Relaxed structures: BaMgSi

Films of BaMgSi with (100) faces were cut to different thicknesses. Each has the bulk's composition, and bare surfaces. The in-plane lattice was held at the bulk's, and all atoms relaxed.

BaMgSi (P4/nmm), relaxed in r2SCAN (VASP):
{"group": "P4/nmm", "origin": 2, "cell": {"a": 4.644, "c": 7.856}, "sites": [["Ba", "2c", 0.25, 0.25, 0.8386], ["Mg", "2b", 0.25, 0.75, 0.5], ["Si", "2c", 0.25, 0.25, 0.2978]]}

The (100) surface of BaMgSi (P4/nmm), 4.6 Å film, relaxed in r2SCAN (VASP):
6
Lattice="4.6441 0 0 0 7.8594 0 0 0 15.2946" pbc="T T F"
Ba 2.322 0.432 5.902
Mg 0 4.714 7.117
Si 0 2.062 7.373
Si 2.322 5.798 7.922
Mg 2.322 3.145 8.177
Ba 0 7.427 9.393

The (100) surface of BaMgSi (P4/nmm), 4.6 Å film, relaxed in PBEsol (VASP):
6
Lattice="4.5893 0 0 0 7.7526 0 0 0 15.2946" pbc="T T F"
Ba 2.295 0.45 5.917
Mg 0 4.656 7.053
Si 0 2.009 7.397
Si 2.295 5.743 7.898
Mg 2.295 3.097 8.241
Ba 0 7.302 9.378

The (100) surface of BaMgSi (P4/nmm), 6.9 Å film, relaxed in r2SCAN (VASP):
9
Lattice="4.6441 0 0 0 7.8594 0 0 0 17.5892" pbc="T T F"
Mg 0 4.248 6.374
Ba 2.322 1.213 6.466
Si 2.322 5.406 6.53
Si 0 2.183 8.795
Mg 2.322 3.868 8.795
Ba 0 6.525 8.795
Ba 2.322 1.213 11.123
Si 2.322 5.406 11.06
Mg 0 4.248 11.215

The (100) surface of BaMgSi (P4/nmm), 6.9 Å film, relaxed in PBEsol (VASP):
9
Lattice="4.5893 0 0 0 7.7526 0 0 0 17.5892" pbc="T T F"
Mg 0 4.133 6.427
Ba 2.295 1.174 6.492
Si 2.295 5.389 6.558
Si 0 2.166 8.795
Mg 2.295 3.827 8.795
Ba 0 6.459 8.795
Si 2.295 5.389 11.031
Ba 2.295 1.174 11.097
Mg 0 4.133 11.162

The (100) surface of BaMgSi (P4/nmm), 9.2 Å film, relaxed in r2SCAN (VASP):
12
Lattice="4.6441 0 0 0 7.8594 0 0 0 19.8838" pbc="T T F"
Ba 2.322 1.386 6.38
Mg 0 4.576 6.606
Si 2.322 5.888 6.834
Si 0 2.459 8.51
Mg 2.322 4.041 8.794
Ba 0 6.755 9.043
Ba 2.322 1.104 10.84
Mg 0 3.819 11.089
Si 2.322 5.401 11.374
Si 0 1.971 13.05
Mg 2.322 3.284 13.278
Ba 0 6.474 13.504

The (100) surface of BaMgSi (P4/nmm), 9.2 Å film, relaxed in PBEsol (VASP):
12
Lattice="4.5893 0 0 0 7.7526 0 0 0 19.8838" pbc="T T F"
Ba 2.295 1.381 6.411
Mg 0 4.506 6.618
Si 2.295 5.855 6.875
Si 0 2.4 8.525
Mg 2.295 3.995 8.818
Ba 0 6.678 9.071
Ba 2.295 1.074 10.813
Mg 0 3.758 11.066
Si 2.295 5.352 11.358
Si 0 1.897 13.008
Mg 2.295 3.246 13.266
Ba 0 6.371 13.472

The (100) surface of BaMgSi (P4/nmm), 11.5 Å film, relaxed in r2SCAN (VASP):
15
Lattice="4.6441 0 0 0 7.8594 0 0 0 22.1784" pbc="T T F"
Ba 2.322 1.214 6.372
Mg 0 4.29 6.47
Si 2.322 5.544 6.59
Si 0 2.235 8.63
Mg 2.322 3.88 8.721
Ba 0 6.575 8.837
Ba 2.322 1.216 11.089
Mg 0 3.848 11.089
Si 2.322 5.346 11.089
Ba 0 6.575 13.341
Si 0 2.235 13.548
Mg 2.322 3.88 13.457
Si 2.322 5.544 15.588
Mg 0 4.29 15.708
Ba 2.322 1.214 15.806

The (100) surface of BaMgSi (P4/nmm), 11.5 Å film, relaxed in PBEsol (VASP):
15
Lattice="4.5893 0 0 0 7.7526 0 0 0 22.1784" pbc="T T F"
Ba 2.295 1.195 6.429
Mg 0 4.2 6.504
Si 2.295 5.507 6.635
Si 0 2.19 8.66
Mg 2.295 3.829 8.756
Ba 0 6.492 8.858
Ba 2.295 1.168 11.089
Mg 0 3.785 11.089
Si 2.295 5.325 11.089
Ba 0 6.492 13.32
Mg 2.295 3.829 13.422
Si 0 2.19 13.518
Si 2.295 5.507 15.544
Ba 2.295 1.195 15.749
Mg 0 4.2 15.675
